Relaxed structures: CoCu2

In CoCu2, every Cu atom was replaced by Ag or Ir. Each began in the structure of CoCu2, and the atoms and the lattice relaxed within its symmetry.

CoIr2 (P-3m1), spin-polarized, relaxed in PBEsol (VASP):
{"group": "P-3m1", "cell": {"a": 2.663, "c": 6.357}, "sites": [["Co", "1a", 0, 0, 0], ["Ir", "2d", "1/3", "2/3", 0.678]]}

CoAg2 (P-3m1), held on the lattice of CoCu2, spin-polarized, relaxed in PBEsol (VASP):
{"group": "P-3m1", "cell": {"a": 2.476, "c": 6.21}, "sites": [["Ag", "2d", "1/3", "2/3", 0.6781], ["Co", "1a", 0, 0, 0]]}
